Relaxed structures: RhCoAl2

Films of RhCoAl2 with (110) faces were cut to different thicknesses. Each has the bulk's composition, and bare surfaces. The in-plane lattice was held at the bulk's, and all atoms relaxed.

The (110) surface of RhCoAl2 (Fm-3m), 4.1 Å film, relaxed in r2SCAN:
8
Lattice="4.1146 0 0 0 5.8189 0 0 0 15.0547" pbc="T T F"
Rh 2.057 0 6.482
Al 0 1.517 6.476
Al 0 4.302 6.476
Co 2.057 2.909 6.644
Co 0 0 8.41
Al 2.057 1.392 8.579
Rh 0 2.909 8.573
Al 2.057 4.427 8.579

The (110) surface of RhCoAl2 (Fm-3m), 4.1 Å film, relaxed in PBEsol:
8
Lattice="4.1094 0 0 0 5.8115 0 0 0 15.0547" pbc="T T F"
Al 0 1.518 6.448
Al 0 4.294 6.448
Rh 2.055 0 6.496
Co 2.055 2.906 6.668
Co 0 0 8.387
Al 2.055 1.388 8.606
Rh 0 2.906 8.559
Al 2.055 4.423 8.606

The (110) surface of RhCoAl2 (Fm-3m), 8.2 Å film, relaxed in r2SCAN:
16
Lattice="4.1146 0 0 0 5.8189 0 0 0 19.164" pbc="T T F"
Al 0 1.49 6.43
Al 0 4.329 6.43
Rh 2.057 0 6.546
Co 2.057 2.909 6.611
Al 2.057 1.451 8.535
Al 2.057 4.368 8.535
Co 0 0 8.566
Rh 0 2.909 8.598
Rh 2.057 0 10.566
Al 0 1.459 10.629
Co 2.057 2.909 10.598
Al 0 4.36 10.629
Co 0 0 12.553
Rh 0 2.909 12.618
Al 2.057 1.42 12.734
Al 2.057 4.399 12.734

The (110) surface of RhCoAl2 (Fm-3m), 8.2 Å film, relaxed in PBEsol:
16
Lattice="4.1094 0 0 0 5.8115 0 0 0 19.164" pbc="T T F"
Al 0 1.486 6.41
Al 0 4.326 6.41
Rh 2.055 0 6.559
Co 2.055 2.906 6.624
Al 2.055 1.447 8.548
Al 2.055 4.364 8.548
Co 0 0 8.562
Rh 0 2.906 8.585
Rh 2.055 0 10.579
Al 0 1.459 10.616
Co 2.055 2.906 10.602
Al 0 4.353 10.616
Co 0 0 12.54
Rh 0 2.906 12.606
Al 2.055 1.42 12.754
Al 2.055 4.392 12.754

The (110) surface of RhCoAl2 (Fm-3m), 12.3 Å film, relaxed in r2SCAN:
24
Lattice="4.1146 0 0 0 5.8189 0 0 0 23.2734" pbc="T T F"
Al 0 1.49 6.408
Al 0 4.329 6.408
Rh 2.057 0 6.554
Co 2.057 2.909 6.617
Al 2.057 1.448 8.529
Al 2.057 4.37 8.529
Co 0 0 8.577
Rh 0 2.909 8.596
Rh 2.057 0 10.607
Al 0 1.453 10.607
Co 2.057 2.909 10.618
Al 0 4.366 10.607
Co 0 0 12.656
Al 2.057 1.457 12.667
Rh 0 2.909 12.666
Al 2.057 4.362 12.667
Rh 2.057 0 14.677
Al 0 1.461 14.744
Co 2.057 2.909 14.697
Al 0 4.358 14.744
Co 0 0 16.656
Rh 0 2.909 16.72
Al 2.057 1.419 16.865
Al 2.057 4.4 16.865

The (110) surface of RhCoAl2 (Fm-3m), 12.3 Å film, relaxed in PBEsol:
24
Lattice="4.1094 0 0 0 5.8115 0 0 0 23.2734" pbc="T T F"
Al 0 1.487 6.402
Al 0 4.325 6.402
Rh 2.055 0 6.561
Co 2.055 2.906 6.629
Al 2.055 1.445 8.539
Al 2.055 4.367 8.539
Co 0 0 8.581
Rh 0 2.906 8.594
Rh 2.055 0 10.612
Al 0 1.451 10.606
Co 2.055 2.906 10.618
Al 0 4.36 10.606
Co 0 0 12.655
Al 2.055 1.455 12.668
Rh 0 2.906 12.661
Al 2.055 4.357 12.668
Rh 2.055 0 14.68
Al 0 1.461 14.735
Co 2.055 2.906 14.693
Al 0 4.351 14.735
Co 0 0 16.644
Rh 0 2.906 16.712
Al 2.055 1.419 16.871
Al 2.055 4.393 16.871

The (110) surface of RhCoAl2 (Fm-3m), 16.4 Å film, relaxed in r2SCAN:
32
Lattice="4.1146 0 0 0 5.8189 0 0 0 27.3827" pbc="T T F"
Al 0 1.492 6.4
Al 0 4.327 6.4
Rh 2.057 0 6.552
Co 2.057 2.909 6.616
Al 2.057 1.448 8.525
Al 2.057 4.37 8.525
Co 0 0 8.578
Rh 0 2.909 8.596
Rh 2.057 0 10.615
Al 0 1.453 10.598
Co 2.057 2.909 10.626
Al 0 4.366 10.598
Co 0 0 12.668
Al 2.057 1.455 12.659
Rh 0 2.909 12.67
Al 2.057 4.364 12.659
Rh 2.057 0 14.713
Al 0 1.454 14.724
Co 2.057 2.909 14.714
Al 0 4.365 14.724
Co 0 0 16.757
Al 2.057 1.456 16.784
Rh 0 2.909 16.768
Al 2.057 4.363 16.784
Rh 2.057 0 18.787
Co 2.057 2.909 18.804
Al 0 1.461 18.858
Al 0 4.358 18.858
Co 0 0 20.767
Rh 0 2.909 20.831
Al 2.057 1.418 20.983
Al 2.057 4.401 20.983

The (110) surface of RhCoAl2 (Fm-3m), 16.4 Å film, relaxed in PBEsol:
32
Lattice="4.1094 0 0 0 5.8115 0 0 0 27.3827" pbc="T T F"
Al 0 1.488 6.397
Al 0 4.323 6.397
Rh 2.055 0 6.563
Co 2.055 2.906 6.631
Al 2.055 1.445 8.537
Al 2.055 4.366 8.537
Co 0 0 8.586
Rh 0 2.906 8.597
Rh 2.055 0 10.622
Al 0 1.452 10.601
Co 2.055 2.906 10.63
Al 0 4.36 10.601
Co 0 0 12.671
Al 2.055 1.454 12.661
Rh 0 2.906 12.671
Al 2.055 4.358 12.661
Rh 2.055 0 14.712
Al 0 1.452 14.722
Co 2.055 2.906 14.712
Al 0 4.359 14.722
Co 0 0 16.752
Al 2.055 1.454 16.781
Rh 0 2.906 16.761
Al 2.055 4.357 16.781
Rh 2.055 0 18.786
Al 0 1.461 18.845
Co 2.055 2.906 18.796
Al 0 4.351 18.845
Co 0 0 20.752
Rh 0 2.906 20.819
Al 2.055 1.418 20.986
Al 2.055 4.394 20.986
